Relaxed structures: HgTe

Hydrostatic pressure was applied to HgTe. The atoms and the lattice relaxed at each pressure.

HgTe (P3221), relaxed in WC (Quantum ESPRESSO):
{"group": "P3_221", "cell": {"a": 4.512, "c": 10.187}, "sites": [["Hg", "3a", 0, 0.3533, "1/3"], ["Te", "3b", 0, 0.4531, "5/6"]]}

HgTe (P3221), at 0.5 GPa, relaxed in r2SCAN (VASP):
{"group": "P3_221", "cell": {"a": 4.616, "c": 10.335}, "sites": [["Hg", "3a", 0, 0.3271, "1/3"], ["Te", "3b", 0, 0.4777, "5/6"]]}

HgTe (P3221), at 0.5 GPa, relaxed in PBEsol (VASP):
{"group": "P3_221", "cell": {"a": 4.489, "c": 10.142}, "sites": [["Hg", "3a", 0, 0.3577, "1/3"], ["Te", "3b", 0, 0.4539, "5/6"]]}

HgTe (P3221), at 0.5 GPa, relaxed in WC (Quantum ESPRESSO):
{"group": "P3_221", "cell": {"a": 4.483, "c": 10.162}, "sites": [["Hg", "3a", 0, 0.3527, "1/3"], ["Te", "3b", 0, 0.4486, "5/6"]]}

HgTe (P3221), at 0.5 GPa, relaxed in rev-vdW-DF2 (CP2K):
{"group": "P3_221", "cell": {"a": 4.579, "c": 10.429}, "sites": [["Hg", "3a", 0, 0.345, "1/3"], ["Te", "3b", 0, 0.4535, "5/6"]]}

HgTe (P3221), at 1 GPa, relaxed in r2SCAN (VASP):
{"group": "P3_221", "cell": {"a": 4.573, "c": 10.298}, "sites": [["Hg", "3a", 0, 0.3359, "1/3"], ["Te", "3b", 0, 0.4712, "5/6"]]}

HgTe (P3221), at 1 GPa, relaxed in PBEsol (VASP):
{"group": "P3_221", "cell": {"a": 4.463, "c": 10.115}, "sites": [["Hg", "3a", 0, 0.3566, "1/3"], ["Te", "3b", 0, 0.4494, "5/6"]]}

HgTe (P3221), at 1 GPa, relaxed in WC (Quantum ESPRESSO):
{"group": "P3_221", "cell": {"a": 4.456, "c": 10.137}, "sites": [["Hg", "3a", 0, 0.3515, "1/3"], ["Te", "3b", 0, 0.444, "5/6"]]}

HgTe (P3221), at 1 GPa, relaxed in rev-vdW-DF2 (CP2K):
{"group": "P3_221", "cell": {"a": 4.547, "c": 10.397}, "sites": [["Hg", "3a", 0, 0.3455, "1/3"], ["Te", "3b", 0, 0.4487, "5/6"]]}

HgTe (P3221), at 2 GPa, relaxed in r2SCAN (VASP):
{"group": "P3_221", "cell": {"a": 4.514, "c": 10.235}, "sites": [["Hg", "3a", 0, 0.3448, "1/3"], ["Te", "3b", 0, 0.4621, "5/6"]]}

HgTe (P3221), at 2 GPa, relaxed in PBEsol (VASP):
{"group": "P3_221", "cell": {"a": 4.414, "c": 10.068}, "sites": [["Hg", "3a", 0, 0.3538, "1/3"], ["Te", "3b", 0, 0.4412, "5/6"]]}

HgTe (P3221), at 2 GPa, relaxed in WC (Quantum ESPRESSO):
{"group": "P3_221", "cell": {"a": 4.407, "c": 10.088}, "sites": [["Hg", "3a", 0, 0.3483, "1/3"], ["Te", "3b", 0, 0.4355, "5/6"]]}

HgTe (P3221), at 2 GPa, relaxed in rev-vdW-DF2 (CP2K):
{"group": "P3_221", "cell": {"a": 4.492, "c": 10.339}, "sites": [["Hg", "3a", 0, 0.3452, "1/3"], ["Te", "3b", 0, 0.4397, "5/6"]]}
